Relaxed structures from a DFT study of Ru on C's site in C (Fd-3m)

They can include metastable forms and reference structures, such as a clean host or a free molecule. Learned potentials proposed many of the starting structures, and made any amorphous part.

A periodic cell (C127Ru, charge -2), relaxed in r2SCAN:
128
Lattice="7.1195 -7.1195 0 7.1195 0 7.1195 0 -7.1195 7.1195" pbc="T T T"
C 4.875 -3.993 1.332
C 3.13 -2.249 1.332
C 6.559 -5.71 1.45
C 1.414 -0.57 1.46
C 5.758 -6.664 2.249
C 3.997 -4.897 2.226
C 2.222 -3.123 2.227
C 7.576 -8.484 2.252
C 6.674 -7.568 3.117
C 4.882 -5.797 3.127
C 8.449 -5.793 3.121
C 3.11 -4.011 3.112
C 6.676 -3.992 3.135
C 1.321 -2.241 3.128
C 4.893 -2.228 3.115
C 3.131 -0.445 3.136
C 7.567 -10.217 3.985
C 5.784 -8.456 4.007
C 9.342 -8.458 4.01
C 4.018 -6.678 3.984
C 7.56 -6.678 4.008
C 2.222 -4.895 3.993
C 5.779 -4.897 4.011
C 3.999 -3.119 4.006
C 6.674 -9.346 4.892
C 4.894 -7.568 4.892
C 8.452 -7.568 4.897
C 3.148 -5.8 4.858
C 6.672 -5.789 4.897
C 10.233 -5.788 4.896
C 1.321 -3.968 4.856
C 4.894 -4.011 4.899
C 8.452 -4.008 4.896
C 3.11 -2.225 4.899
C 6.676 -2.247 4.879
C 4.875 -0.444 4.88
C 7.559 -11.959 5.726
C 2.279 -6.685 5.721
C 5.78 -10.234 5.788
C 9.341 -10.225 5.782
C 4.003 -8.458 5.789
C 7.56 -8.458 5.787
C 11.116 -8.458 5.784
C 5.779 -6.679 5.787
C 9.34 -6.678 5.786
C 4.008 -4.896 5.783
C 7.56 -4.899 5.786
C 5.779 -3.123 5.784
C 1.653 -5.454 6.338
C 6.561 -0.56 6.596
C 6.67 -11.127 6.67
C 4.892 -9.348 6.672
C 8.451 -9.342 6.677
C 3.111 -7.573 6.672
C 6.671 -7.568 6.675
C 10.231 -7.568 6.676
C 4.895 -5.789 6.676
C 8.452 -5.789 6.676
C 12.009 -5.792 6.68
C 3.147 -3.971 6.687
C 6.672 -4.01 6.676
C 10.233 -4.009 6.676
C 4.882 -2.239 6.684
C 8.449 -2.233 6.681
Ru 7.748 -13.627 7.4
C 5.753 -12.001 7.588
C 9.399 -11.953 7.573
C 4.002 -10.239 7.57
C 7.56 -10.24 7.565
C 11.137 -10.217 7.565
C 2.239 -8.491 7.593
C 5.779 -8.458 7.565
C 9.338 -8.458 7.566
C 12.879 -8.479 7.551
C 3.996 -6.678 7.564
C 7.559 -6.678 7.566
C 11.119 -6.679 7.566
C 5.779 -4.899 7.566
C 9.34 -4.899 7.565
C 7.56 -3.121 7.566
C 8.457 -11.126 8.461
C 6.673 -9.349 8.455
C 10.236 -9.345 8.455
C 4.89 -7.568 8.455
C 8.453 -7.568 8.456
C 12.012 -7.567 8.454
C 3.112 -5.785 8.459
C 6.671 -5.788 8.456
C 10.231 -5.789 8.455
C 4.894 -4.005 8.456
C 8.452 -4.009 8.455
C 6.674 -2.228 8.455
C 11.123 -12.021 9.345
C 5.778 -10.234 9.347
C 9.337 -10.233 9.347
C 12.903 -10.238 9.342
C 4.005 -8.461 9.348
C 7.561 -8.458 9.345
C 11.119 -8.456 9.343
C 5.78 -6.678 9.345
C 9.338 -6.679 9.345
C 7.561 -4.899 9.345
C 9.359 -13.826 9.38
C 7.539 -12.001 9.374
C 10.231 -11.129 10.236
C 8.456 -9.348 10.235
C 12.012 -9.348 10.235
C 6.673 -7.567 10.236
C 10.236 -7.568 10.232
C 4.892 -5.785 10.235
C 8.451 -5.79 10.229
C 6.674 -4.004 10.233
C 11.122 -13.801 11.126
C 9.337 -12.021 11.127
C 12.9 -12.02 11.121
C 7.556 -10.238 11.125
C 11.118 -10.239 11.127
C 5.778 -8.46 11.121
C 9.338 -8.46 11.12
C 7.561 -6.678 11.127
C 12.012 -11.129 12.016
C 10.23 -9.349 12.016
C 8.458 -7.573 12.012
C 6.67 -5.783 12.013
C 12.872 -13.821 12.888
C 11.12 -12.021 12.909
C 9.337 -10.239 12.909
C 7.54 -8.485 12.888

A periodic cell (C127Ru, charge -2, atomic moments summing to 1.3 μB), relaxed in r2SCAN:
128
Lattice="7.1195 -7.1195 0 7.1195 0 7.1195 0 -7.1195 7.1195" pbc="T T T"
C 4.876 -3.986 1.325
C 3.145 -2.256 1.328
C 6.516 -5.659 1.467
C 1.527 -0.646 1.533
C 5.752 -6.662 2.249
C 4 -4.897 2.224
C 2.228 -3.125 2.225
C 7.585 -8.495 2.258
C 6.682 -7.569 3.11
C 4.874 -5.795 3.135
C 8.457 -5.793 3.111
C 3.115 -4.011 3.109
C 6.679 -3.989 3.13
C 1.333 -2.258 3.14
C 4.9 -2.228 3.11
C 3.146 -0.444 3.139
C 7.576 -10.238 4.001
C 5.789 -8.457 4.002
C 9.348 -8.462 4.008
C 4.009 -6.676 3.997
C 7.566 -6.679 3.999
C 2.229 -4.894 3.994
C 5.782 -4.897 4.006
C 4.005 -3.118 4.001
C 6.678 -9.349 4.891
C 4.898 -7.569 4.89
C 8.456 -7.566 4.893
C 3.146 -5.792 4.863
C 6.677 -5.788 4.89
C 10.236 -5.788 4.89
C 1.333 -3.979 4.862
C 4.9 -4.008 4.892
C 8.458 -4.007 4.891
C 3.115 -2.226 4.893
C 6.679 -2.247 4.872
C 4.875 -0.441 4.867
C 7.585 -11.981 5.744
C 2.265 -6.658 5.741
C 5.789 -10.238 5.782
C 9.347 -10.231 5.777
C 4.009 -8.454 5.785
C 7.566 -8.457 5.781
C 11.12 -8.459 5.778
C 5.786 -6.678 5.78
C 9.344 -6.678 5.78
C 4.013 -4.894 5.776
C 7.565 -4.898 5.781
C 5.782 -3.123 5.779
C 1.525 -5.592 6.47
C 6.516 -0.577 6.535
C 6.682 -11.13 6.67
C 4.899 -9.349 6.67
C 8.456 -9.345 6.672
C 3.122 -7.568 6.671
C 6.677 -7.569 6.67
C 10.236 -7.568 6.67
C 4.899 -5.788 6.671
C 8.457 -5.788 6.67
C 12.011 -5.79 6.672
C 3.145 -3.981 6.673
C 6.677 -4.007 6.671
C 10.236 -4.007 6.671
C 4.876 -2.25 6.676
C 8.456 -2.227 6.675
C 9.385 -11.978 7.54
C 12.873 -8.481 7.545
Ru 7.654 -13.798 7.562
C 5.754 -11.993 7.577
C 4.009 -10.242 7.563
C 7.566 -10.24 7.56
C 11.128 -10.233 7.558
C 2.265 -8.497 7.581
C 5.786 -8.459 7.561
C 9.344 -8.458 7.561
C 4.005 -6.678 7.561
C 7.565 -6.678 7.561
C 11.123 -6.678 7.561
C 5.786 -4.897 7.561
C 9.344 -4.898 7.561
C 7.566 -3.116 7.561
C 8.456 -11.128 8.446
C 12.011 -7.566 8.45
C 8.456 -4.01 8.449
C 6.677 -9.348 8.45
C 10.236 -9.348 8.45
C 4.899 -7.567 8.45
C 8.457 -7.568 8.451
C 3.121 -5.787 8.45
C 6.677 -5.787 8.451
C 10.236 -5.788 8.451
C 4.899 -4.007 8.451
C 6.682 -2.225 8.451
C 11.128 -12.021 9.336
C 5.782 -10.232 9.342
C 9.341 -10.239 9.339
C 12.909 -10.237 9.339
C 4.013 -8.462 9.345
C 7.565 -8.458 9.341
C 11.122 -8.456 9.339
C 5.785 -6.678 9.341
C 9.344 -6.678 9.341
C 7.566 -4.898 9.34
C 9.385 -13.817 9.381
C 7.545 -11.995 9.365
C 10.235 -11.128 10.23
C 8.458 -9.348 10.231
C 12.017 -9.347 10.23
C 6.677 -7.568 10.231
C 10.236 -7.568 10.232
C 4.899 -5.787 10.231
C 8.456 -5.79 10.228
C 6.678 -4.007 10.231
C 11.129 -13.799 11.125
C 9.341 -12.02 11.12
C 12.908 -12.018 11.119
C 7.562 -10.237 11.12
C 11.123 -10.238 11.12
C 5.782 -8.459 11.115
C 9.341 -8.455 11.121
C 7.566 -6.677 11.121
C 12.017 -11.128 12.01
C 10.236 -9.347 12.011
C 8.457 -7.562 12.01
C 6.682 -5.786 12.011
C 12.872 -13.812 12.872
C 11.121 -12.019 12.902
C 9.341 -10.237 12.902
C 7.545 -8.479 12.875

A periodic cell (C127Ru), relaxed in r2SCAN:
128
Lattice="7.1195 -7.1195 0 7.1195 0 7.1195 0 -7.1195 7.1195" pbc="T T T"
C 4.871 -3.98 1.335
C 3.14 -2.248 1.336
C 6.517 -5.626 1.492
C 1.492 -0.6 1.49
C 3.996 -4.892 2.228
C 2.227 -3.122 2.229
C 7.582 -8.495 2.266
C 5.745 -6.661 2.264
C 6.679 -7.564 3.124
C 4.871 -5.786 3.14
C 8.454 -5.788 3.122
C 3.115 -4.005 3.114
C 6.674 -3.98 3.139
C 1.333 -2.249 3.14
C 4.897 -2.224 3.114
C 3.14 -0.445 3.139
C 7.566 -10.234 4.005
C 5.784 -8.454 4.008
C 9.346 -8.458 4.013
C 4.004 -6.673 4.005
C 7.564 -6.674 4.009
C 2.227 -4.891 3.997
C 5.781 -4.893 4.013
C 4.004 -3.114 4.005
C 6.676 -9.343 4.896
C 4.896 -7.564 4.896
C 8.456 -7.565 4.897
C 3.14 -5.784 4.871
C 6.675 -5.784 4.898
C 10.234 -5.785 4.895
C 1.334 -3.981 4.871
C 4.897 -4.005 4.895
C 8.455 -4.006 4.896
C 3.115 -2.224 4.896
C 6.674 -2.249 4.871
C 4.871 -0.444 4.87
C 7.581 -11.973 5.744
C 2.263 -6.659 5.747
C 5.784 -10.232 5.785
C 9.346 -10.226 5.781
C 4.006 -8.454 5.785
C 7.563 -8.453 5.786
C 11.115 -8.457 5.782
C 5.785 -6.674 5.786
C 9.342 -6.674 5.785
C 4.013 -4.891 5.781
C 7.564 -4.896 5.786
C 5.781 -3.123 5.782
C 1.489 -5.63 6.52
C 6.518 -0.602 6.517
C 6.679 -11.116 6.676
C 4.897 -9.343 6.675
C 8.456 -9.341 6.674
C 3.124 -7.561 6.677
C 6.676 -7.564 6.675
C 10.232 -7.565 6.674
C 4.898 -5.784 6.675
C 8.455 -5.785 6.675
C 12.006 -5.787 6.677
C 3.14 -3.981 6.674
C 6.676 -4.007 6.675
C 10.234 -4.005 6.675
C 4.872 -2.249 6.675
C 8.454 -2.232 6.678
C 9.381 -11.977 7.55
Ru 7.556 -13.795 7.566
C 5.746 -11.976 7.576
C 4.004 -10.234 7.566
C 7.564 -10.23 7.564
C 11.123 -10.234 7.563
C 2.263 -8.492 7.579
C 5.785 -8.453 7.564
C 9.343 -8.453 7.564
C 12.866 -8.492 7.553
C 4.008 -6.675 7.565
C 7.564 -6.674 7.564
C 11.119 -6.674 7.564
C 5.785 -4.896 7.564
C 9.342 -4.895 7.564
C 7.564 -3.118 7.564
C 8.454 -11.117 8.451
C 6.675 -9.341 8.454
C 10.234 -9.343 8.454
C 4.899 -7.565 8.455
C 8.455 -7.564 8.454
C 12.007 -7.561 8.452
C 3.124 -5.787 8.452
C 6.676 -5.785 8.454
C 10.232 -5.784 8.455
C 4.896 -4.006 8.454
C 8.456 -4.007 8.455
C 6.679 -2.233 8.454
C 11.125 -12.015 9.344
C 5.781 -10.225 9.347
C 9.343 -10.232 9.344
C 12.903 -10.237 9.344
C 4.012 -8.457 9.348
C 7.564 -8.453 9.343
C 11.121 -8.453 9.343
C 5.785 -6.674 9.343
C 9.343 -6.674 9.343
C 7.563 -4.896 9.343
C 9.383 -13.809 9.383
C 7.553 -11.978 9.38
C 10.234 -11.125 10.233
C 8.455 -9.343 10.233
C 12.016 -9.343 10.233
C 6.675 -7.565 10.231
C 10.234 -7.564 10.234
C 4.896 -5.785 10.233
C 8.456 -5.784 10.231
C 6.676 -4.005 10.234
C 11.123 -13.795 11.125
C 9.342 -12.014 11.126
C 12.904 -12.015 11.122
C 7.564 -10.234 11.124
C 11.123 -10.233 11.123
C 5.781 -8.456 11.116
C 9.343 -8.454 11.122
C 7.564 -6.674 11.119
C 12.016 -11.124 12.014
C 10.235 -9.343 12.015
C 8.454 -7.56 12.007
C 6.679 -5.786 12.006
C 12.865 -13.806 12.865
C 11.121 -12.014 12.904
C 9.342 -10.236 12.905
C 7.553 -8.49 12.868

A periodic cell (C127Ru, charge -4), relaxed in r2SCAN:
128
Lattice="7.1195 -7.1195 0 7.1195 0 7.1195 0 -7.1195 7.1195" pbc="T T T"
C 4.881 -3.988 1.335
C 3.145 -2.254 1.34
C 6.551 -5.67 1.466
C 1.502 -0.676 1.576
C 4.003 -4.894 2.229
C 2.225 -3.123 2.236
C 7.584 -8.496 2.27
C 5.768 -6.648 2.255
C 6.682 -7.564 3.122
C 4.879 -5.79 3.14
C 8.459 -5.787 3.127
C 3.116 -4.005 3.117
C 6.681 -3.982 3.139
C 4.901 -2.221 3.12
C 1.331 -2.264 3.16
C 3.148 -0.437 3.15
C 7.585 -10.23 4.008
C 9.343 -8.46 4.019
C 5.784 -8.449 4.017
C 4.012 -6.665 4.003
C 7.566 -6.674 4.011
C 2.225 -4.881 3.999
C 5.778 -4.888 4.014
C 4.007 -3.111 4.008
C 6.68 -9.343 4.899
C 4.894 -7.563 4.898
C 8.456 -7.559 4.901
C 3.147 -5.785 4.868
C 6.675 -5.784 4.898
C 10.239 -5.784 4.898
C 1.33 -3.958 4.857
C 4.901 -4 4.898
C 8.457 -4.001 4.896
C 3.116 -2.216 4.9
C 6.682 -2.239 4.879
C 4.879 -0.432 4.876
C 7.584 -11.964 5.747
C 2.252 -6.644 5.738
C 5.789 -10.23 5.792
C 9.343 -10.218 5.78
C 4.002 -8.451 5.794
C 7.567 -8.45 5.792
C 11.123 -8.448 5.788
C 5.78 -6.67 5.791
C 9.343 -6.672 5.79
C 4.011 -4.885 5.785
C 7.565 -4.892 5.79
C 5.78 -3.114 5.785
C 1.503 -5.546 6.44
C 6.551 -0.551 6.551
C 6.682 -11.123 6.678
C 4.894 -9.344 6.676
C 8.455 -9.335 6.679
C 3.1 -7.56 6.683
C 6.674 -7.562 6.677
C 10.24 -7.562 6.677
C 4.891 -5.781 6.677
C 8.454 -5.782 6.674
C 12.019 -5.787 6.679
C 3.145 -3.967 6.676
C 6.675 -4.001 6.677
C 10.241 -4.006 6.679
C 4.881 -2.234 6.682
C 8.456 -2.225 6.681
C 9.374 -11.954 7.537
C 12.89 -8.464 7.544
Ru 7.736 -13.79 7.568
C 5.77 -11.996 7.592
C 4.009 -10.241 7.575
C 7.563 -10.23 7.569
C 11.128 -10.22 7.562
C 2.255 -8.507 7.599
C 5.782 -8.452 7.568
C 9.345 -8.448 7.568
C 3.99 -6.67 7.569
C 7.562 -6.672 7.567
C 11.125 -6.67 7.569
C 5.783 -4.89 7.568
C 9.346 -4.892 7.568
C 7.563 -3.113 7.569
C 8.457 -11.117 8.456
C 6.675 -9.34 8.459
C 10.24 -9.334 8.457
C 4.891 -7.561 8.46
C 8.454 -7.559 8.462
C 12.019 -7.554 8.457
C 3.098 -5.781 8.454
C 6.675 -5.78 8.457
C 10.239 -5.779 8.46
C 4.895 -3.998 8.46
C 8.456 -4.007 8.459
C 6.683 -2.218 8.459
C 11.121 -12.01 9.342
C 9.338 -10.227 9.346
C 12.908 -10.231 9.344
C 7.566 -8.449 9.346
C 11.129 -8.443 9.343
C 5.781 -6.671 9.345
C 9.344 -6.67 9.348
C 7.566 -4.891 9.344
C 9.372 -13.819 9.399
C 7.541 -11.992 9.376
C 5.78 -10.227 9.351
C 4.011 -8.457 9.352
C 10.233 -11.119 10.238
C 8.457 -9.341 10.241
C 12.019 -9.338 10.241
C 6.675 -7.558 10.238
C 10.24 -7.557 10.239
C 4.895 -5.778 10.237
C 8.457 -5.781 10.235
C 6.68 -3.998 10.237
C 11.131 -13.794 11.133
C 9.336 -12.016 11.131
C 12.904 -12.012 11.12
C 7.568 -10.23 11.128
C 11.127 -10.23 11.128
C 5.778 -8.453 11.123
C 9.335 -8.444 11.124
C 7.566 -6.666 11.123
C 12.019 -11.123 12.014
C 10.232 -9.341 12.018
C 8.457 -7.553 12.008
C 6.682 -5.777 12.015
C 12.886 -13.812 12.881
C 11.13 -12.019 12.912
C 9.338 -10.234 12.91
C 7.542 -8.468 12.881

A periodic cell (C127Ru, charge -4, atomic moments summing to 1.1 μB), relaxed in r2SCAN:
128
Lattice="7.1195 -7.1195 0 7.1195 0 7.1195 0 -7.1195 7.1195" pbc="T T T"
C 4.877 -3.982 1.332
C 3.143 -2.249 1.335
C 6.536 -5.659 1.467
C 1.516 -0.666 1.572
C 4.001 -4.892 2.228
C 2.225 -3.117 2.236
C 7.584 -8.486 2.268
C 5.763 -6.647 2.252
C 6.684 -7.561 3.116
C 4.875 -5.789 3.138
C 8.459 -5.786 3.123
C 3.114 -4.004 3.116
C 6.682 -3.982 3.138
C 4.9 -2.222 3.118
C 3.147 -0.439 3.149
C 1.333 -2.26 3.157
C 7.585 -10.23 4.008
C 9.345 -8.457 4.017
C 5.788 -8.448 4.013
C 4.008 -6.664 3.999
C 7.566 -6.671 4.01
C 2.225 -4.884 4
C 5.779 -4.888 4.014
C 4.003 -3.111 4.009
C 6.681 -9.342 4.896
C 4.893 -7.561 4.897
C 8.454 -7.557 4.903
C 3.147 -5.784 4.869
C 6.676 -5.78 4.898
C 10.24 -5.784 4.899
C 1.332 -3.962 4.86
C 4.9 -3.999 4.9
C 8.459 -3.998 4.897
C 3.114 -2.217 4.902
C 6.682 -2.239 4.879
C 4.875 -0.432 4.879
C 7.584 -11.975 5.749
C 2.256 -6.647 5.739
C 5.788 -10.228 5.79
C 9.344 -10.224 5.781
C 4.008 -8.444 5.792
C 7.567 -8.45 5.79
C 11.121 -8.449 5.789
C 5.782 -6.67 5.788
C 9.343 -6.672 5.789
C 4.008 -4.886 5.783
C 7.566 -4.89 5.79
C 5.779 -3.115 5.785
C 1.517 -5.554 6.444
C 6.536 -0.563 6.55
C 6.682 -11.127 6.675
C 4.896 -9.342 6.676
C 8.455 -9.337 6.681
C 3.108 -7.56 6.676
C 6.675 -7.561 6.677
C 10.238 -7.561 6.677
C 4.893 -5.78 6.678
C 8.456 -5.778 6.678
C 12.018 -5.784 6.681
C 3.143 -3.973 6.682
C 6.676 -3.998 6.679
C 10.24 -4.003 6.679
C 4.877 -2.24 6.686
C 8.457 -2.221 6.681
C 9.374 -11.966 7.544
C 12.884 -8.469 7.544
Ru 7.716 -13.789 7.567
C 5.765 -11.991 7.592
C 4.009 -10.237 7.571
C 7.567 -10.233 7.566
C 11.129 -10.223 7.566
C 2.255 -8.495 7.593
C 5.783 -8.452 7.568
C 9.343 -8.452 7.568
C 3.995 -6.671 7.568
C 7.564 -6.671 7.568
C 11.125 -6.671 7.568
C 5.783 -4.889 7.568
C 9.343 -4.889 7.568
C 7.567 -3.108 7.57
C 8.458 -11.12 8.455
C 6.677 -9.343 8.457
C 10.24 -9.339 8.458
C 4.894 -7.561 8.458
C 8.456 -7.564 8.458
C 12.018 -7.558 8.456
C 3.108 -5.781 8.46
C 6.675 -5.78 8.459
C 10.239 -5.78 8.459
C 4.896 -4 8.461
C 8.456 -4.004 8.456
C 6.683 -2.215 8.461
C 11.126 -12.017 9.344
C 9.337 -10.228 9.345
C 12.908 -10.232 9.346
C 7.566 -8.452 9.347
C 11.127 -8.446 9.342
C 5.782 -6.671 9.348
C 9.343 -6.669 9.347
C 7.568 -4.892 9.345
C 9.376 -13.814 9.397
C 7.542 -11.991 9.372
C 5.779 -10.226 9.351
C 4.008 -8.456 9.353
C 10.235 -11.118 10.24
C 8.459 -9.344 10.239
C 12.02 -9.339 10.238
C 6.676 -7.561 10.238
C 10.239 -7.556 10.237
C 4.894 -5.78 10.239
C 8.454 -5.784 10.234
C 6.681 -4 10.239
C 11.128 -13.796 11.136
C 9.338 -12.013 11.131
C 12.908 -12.012 11.124
C 7.566 -10.23 11.128
C 11.124 -10.229 11.128
C 5.779 -8.453 11.123
C 9.338 -8.448 11.124
C 7.566 -6.671 11.126
C 12.019 -11.121 12.018
C 10.234 -9.342 12.016
C 8.459 -7.556 12.013
C 6.684 -5.781 12.02
C 12.882 -13.814 12.885
C 11.127 -12.015 12.914
C 9.337 -10.233 12.911
C 7.542 -8.469 12.883

A periodic cell (C127Ru, charge -3, atomic moments summing to 0.5 μB), relaxed in r2SCAN:
128
Lattice="7.1195 -7.1195 0 7.1195 0 7.1195 0 -7.1195 7.1195" pbc="T T T"
C 4.881 -3.987 1.334
C 3.144 -2.254 1.339
C 6.555 -5.673 1.459
C 1.502 -0.671 1.574
C 4.002 -4.892 2.229
C 2.224 -3.122 2.237
C 7.584 -8.494 2.271
C 5.767 -6.649 2.253
C 6.682 -7.564 3.12
C 4.879 -5.789 3.137
C 8.458 -5.787 3.125
C 3.116 -4.005 3.116
C 6.681 -3.982 3.138
C 4.9 -2.221 3.119
C 1.329 -2.263 3.159
C 3.147 -0.438 3.151
C 7.581 -10.23 4.008
C 9.344 -8.459 4.019
C 5.785 -8.449 4.015
C 4.011 -6.665 4.001
C 7.565 -6.673 4.011
C 2.224 -4.883 3.998
C 5.78 -4.889 4.014
C 4.004 -3.111 4.009
C 6.679 -9.342 4.899
C 4.894 -7.562 4.899
C 8.455 -7.559 4.902
C 3.147 -5.785 4.866
C 6.675 -5.783 4.899
C 10.239 -5.782 4.9
C 1.329 -3.959 4.858
C 4.9 -4.001 4.898
C 8.457 -4.001 4.898
C 3.115 -2.217 4.902
C 6.681 -2.239 4.879
C 4.879 -0.433 4.879
C 7.584 -11.967 5.746
C 2.256 -6.644 5.736
C 5.787 -10.228 5.791
C 9.343 -10.219 5.78
C 4.001 -8.45 5.792
C 7.565 -8.45 5.791
C 11.122 -8.449 5.788
C 5.781 -6.671 5.79
C 9.343 -6.672 5.789
C 4.01 -4.885 5.783
C 7.564 -4.892 5.79
C 5.781 -3.115 5.786
C 1.504 -5.55 6.442
C 6.555 -0.549 6.558
C 6.682 -11.122 6.676
C 4.894 -9.342 6.677
C 8.455 -9.335 6.678
C 3.102 -7.559 6.683
C 6.674 -7.561 6.679
C 10.238 -7.561 6.678
C 4.893 -5.781 6.677
C 8.456 -5.781 6.676
C 12.021 -5.786 6.681
C 3.144 -3.968 6.678
C 6.675 -4.001 6.679
C 10.239 -4.005 6.68
C 4.881 -2.235 6.684
C 8.456 -2.224 6.683
C 9.377 -11.956 7.538
C 12.889 -8.467 7.546
Ru 7.741 -13.788 7.567
C 5.769 -11.993 7.591
C 4.009 -10.24 7.575
C 7.563 -10.23 7.566
C 11.129 -10.222 7.562
C 2.257 -8.505 7.599
C 5.782 -8.451 7.568
C 9.344 -8.449 7.567
C 3.993 -6.671 7.568
C 7.563 -6.67 7.568
C 11.127 -6.671 7.568
C 5.782 -4.891 7.568
C 9.344 -4.893 7.569
C 7.563 -3.111 7.57
C 8.456 -11.117 8.453
C 6.676 -9.34 8.457
C 10.239 -9.336 8.457
C 4.893 -7.561 8.459
C 8.456 -7.56 8.46
C 12.021 -7.555 8.456
C 3.102 -5.783 8.453
C 6.674 -5.78 8.458
C 10.239 -5.781 8.458
C 4.894 -4 8.46
C 8.455 -4.006 8.458
C 6.682 -2.219 8.46
C 11.12 -12.011 9.344
C 9.339 -10.228 9.345
C 12.907 -10.233 9.345
C 7.564 -8.449 9.346
C 11.128 -8.444 9.343
C 5.781 -6.671 9.346
C 9.343 -6.669 9.347
C 7.566 -4.892 9.345
C 9.376 -13.818 9.401
C 7.543 -11.989 9.374
C 5.781 -10.226 9.35
C 4.011 -8.456 9.353
C 10.232 -11.12 10.238
C 8.457 -9.341 10.238
C 12.018 -9.339 10.239
C 6.675 -7.559 10.237
C 10.239 -7.558 10.236
C 4.894 -5.779 10.237
C 8.455 -5.782 10.235
C 6.679 -4 10.237
C 11.13 -13.795 11.135
C 9.338 -12.015 11.132
C 12.904 -12.012 11.122
C 7.564 -10.23 11.128
C 11.124 -10.23 11.128
C 5.78 -8.452 11.122
C 9.338 -8.446 11.123
C 7.565 -6.668 11.126
C 12.017 -11.122 12.016
C 10.232 -9.34 12.018
C 8.458 -7.554 12.011
C 6.682 -5.777 12.016
C 12.886 -13.811 12.883
C 11.128 -12.016 12.913
C 9.339 -10.233 12.911
C 7.543 -8.471 12.881

A periodic cell (C127Ru, charge -3, atomic moments summing to 1.8 μB), relaxed in r2SCAN:
128
Lattice="7.1195 -7.1195 0 7.1195 0 7.1195 0 -7.1195 7.1195" pbc="T T T"
C 4.874 -3.976 1.335
C 3.144 -2.247 1.334
C 6.506 -5.631 1.494
C 1.519 -0.631 1.533
C 4 -4.89 2.23
C 2.228 -3.117 2.232
C 7.587 -8.484 2.263
C 5.753 -6.651 2.257
C 6.683 -7.558 3.116
C 4.873 -5.786 3.144
C 8.458 -5.783 3.121
C 3.116 -4.003 3.117
C 6.682 -3.978 3.14
C 1.335 -2.25 3.147
C 4.901 -2.22 3.118
C 3.147 -0.436 3.145
C 7.579 -10.23 4.008
C 9.348 -8.454 4.015
C 5.789 -8.449 4.009
C 4.008 -6.668 4.005
C 7.568 -6.67 4.007
C 2.228 -4.887 4.002
C 5.78 -4.889 4.013
C 4.007 -3.111 4.008
C 6.68 -9.341 4.898
C 4.899 -7.562 4.897
C 8.457 -7.559 4.9
C 3.147 -5.785 4.872
C 6.679 -5.781 4.898
C 10.239 -5.782 4.897
C 1.335 -3.972 4.87
C 4.901 -4.002 4.899
C 8.46 -4 4.896
C 3.116 -2.219 4.9
C 6.681 -2.243 4.877
C 4.873 -0.436 4.873
C 7.587 -11.977 5.754
C 5.79 -10.231 5.79
C 9.347 -10.225 5.784
C 7.568 -8.45 5.79
C 11.12 -8.452 5.787
C 4.009 -8.446 5.793
C 5.785 -6.67 5.787
C 9.345 -6.671 5.788
C 2.26 -6.649 5.751
C 4.013 -4.888 5.785
C 7.568 -4.891 5.788
C 5.781 -3.116 5.786
C 1.519 -5.591 6.484
C 6.507 -0.591 6.523
C 6.683 -11.125 6.68
C 4.899 -9.342 6.676
C 8.457 -9.339 6.68
C 3.119 -7.56 6.678
C 6.678 -7.561 6.677
C 10.237 -7.561 6.678
C 4.897 -5.781 6.678
C 8.457 -5.779 6.677
C 12.014 -5.782 6.679
C 3.144 -3.975 6.683
C 6.679 -4 6.678
C 10.24 -4.001 6.678
C 4.874 -2.246 6.682
C 8.459 -2.221 6.679
C 9.379 -11.975 7.547
C 12.874 -8.476 7.548
Ru 7.622 -13.79 7.568
C 5.755 -11.984 7.588
C 4.007 -10.234 7.569
C 7.567 -10.233 7.569
C 11.127 -10.227 7.567
C 2.26 -8.486 7.589
C 5.786 -8.452 7.569
C 9.345 -8.451 7.569
C 4.003 -6.671 7.568
C 7.566 -6.671 7.568
C 11.125 -6.671 7.568
C 5.786 -4.889 7.568
C 9.345 -4.89 7.567
C 7.567 -3.108 7.567
C 8.459 -11.121 8.457
C 6.679 -9.341 8.458
C 10.24 -9.34 8.458
C 4.897 -7.561 8.459
C 8.457 -7.562 8.46
C 12.014 -7.559 8.457
C 3.119 -5.781 8.459
C 6.678 -5.78 8.459
C 10.238 -5.781 8.458
C 4.899 -3.999 8.46
C 8.457 -4.002 8.456
C 6.683 -2.216 8.456
C 11.129 -12.015 9.344
C 9.341 -10.23 9.345
C 12.909 -10.23 9.346
C 7.568 -8.451 9.348
C 11.126 -8.447 9.344
C 5.785 -6.672 9.349
C 9.345 -6.67 9.348
C 7.568 -4.891 9.346
C 9.379 -13.812 9.385
C 7.546 -11.985 9.375
C 5.781 -10.225 9.35
C 4.013 -8.454 9.351
C 10.237 -11.121 10.238
C 8.46 -9.342 10.24
C 12.019 -9.339 10.238
C 6.679 -7.56 10.239
C 10.239 -7.559 10.239
C 4.899 -5.78 10.239
C 8.457 -5.782 10.236
C 6.68 -4 10.238
C 11.127 -13.793 11.131
C 9.34 -12.013 11.128
C 12.908 -12.012 11.127
C 7.571 -10.23 11.128
C 11.126 -10.231 11.128
C 5.78 -8.453 11.123
C 9.34 -8.447 11.128
C 7.568 -6.671 11.129
C 12.019 -11.121 12.018
C 10.237 -9.34 12.018
C 8.458 -7.558 12.016
C 6.683 -5.783 12.02
C 12.873 -13.809 12.879
C 11.126 -12.014 12.911
C 9.341 -10.23 12.91
C 7.546 -8.475 12.881
